Computed properties of ZrNbAu2 (P4mm)

This crystal was modelled from ZrTiAu2 (P4mm) by replacing Ti by Nb.

Structure relaxed by r2SCAN in our DFT code. Relaxed separately: PBEsol (our DFT code).

Computing times, on virtual CPUs of a shared AMD EPYC server
Method | k-points | One run
r2SCAN (our DFT code) | 11×11×6 | 44 s on 1 CPU
PBEsol (our DFT code) | 11×11×6 | 31 s on 1 CPU
MS2 (GPAW) | 11×11×6 | not given
mBEEF (VASP) | 11×11×6 | not given
HSE06 (our DFT code) | 9×9×5 | 38 s on 4 CPUs
HSE03 (our DFT code) | 9×9×5 | 35 s on 4 CPUs
PBEsol+DMFT (w2dynamics) | 16×16×8 | not given
One run is the wall time to compute the 4-atom cell from scratch, at fixed geometry with those k-points, plus any analysis of its bands, orbitals and charges, which differs between methods. DMFT's k-points and times are for primitive cells, which can have fewer atoms, and one run covers its bands and all the iterations of its loop.

The plasma energy is the unscreened one, from the bands' slopes on the Fermi surface, which was sampled on a fine grid of its own, and not on the k-mesh. It is not the plasmon's energy, which is shifted by transitions between bands. Among metals that have been measured, Drude fits to optical data mostly come within 10% of such values for simple and noble metals. They are up to about 40% lower for transition metals and their compounds, and lower still for strongly correlated ones. The mean over directions is a root mean square, and can be far from the value in any one direction: here the values in the basal plane and along c differ by a factor of up to 1.6. Spin-orbit coupling can matter with Au: in tests on metals with 5d elements, it lowered the plasma energy by 5% typically and 17% at most. The product ρλ of resistivity and mean free path follows from the Fermi surface alone, which was sampled on a fine grid of its own, and not on the k-mesh. It assumes one mean free path λ for all electrons, and gives neither ρ nor λ by itself. The smaller it is, the less resistivity a thin film's or wire's surfaces add. As a guide to real films it is rough: among metals that have been measured, fits to resistivity against thickness match it for some, and are larger for most, at times tenfold. The mean over directions is a harmonic one, and can be far from the value in any one direction: here the values in the basal plane and along c differ by a factor of up to 2.4. Spin-orbit coupling can matter with Au: in tests on W and Pt, it raised ρλ by 10 to 25%.

The crystal is tetragonal (P4mm). Its primitive cell in extended XYZ format, in Å:
4
Lattice="3.4834 0 0 0 3.4834 0 0 0 6.1896" pbc="T T T"
Nb 1.742 1.742 1.753
Zr 0 0 6.142
Au 0 0 3.113
Au 1.742 1.742 4.676

Property | r2SCAN | PBEsol
Formation energy (eV/atom) | −0.343 | −0.332
Volume per atom (Å³) | 18.78 | 18.29
Drude plasma energy (mean over directions), in eV | 3.19 | 3.31
Resistivity times mean free path, ρλ (mean over directions), in 10⁻¹⁶ Ω m² | 16.8 | 15.4

It has no band gap in r2SCAN, and the states at the Fermi level are mainly Nb d and Zr d. It has none in HSE06 or HSE03 either. Dynamical mean-field theory (PBEsol+DMFT in w2dynamics; U = 3 eV and J = 0.48 eV on Nb d) describes the paramagnet at 600 K. Such results depend on U and J. The paramagnet is a Fermi liquid. It has a mass enhancement of 1.1 and no large unscreened d moment.

At 0 K, PBEsol in the program VASP finds no imaginary vibration at the zone centre.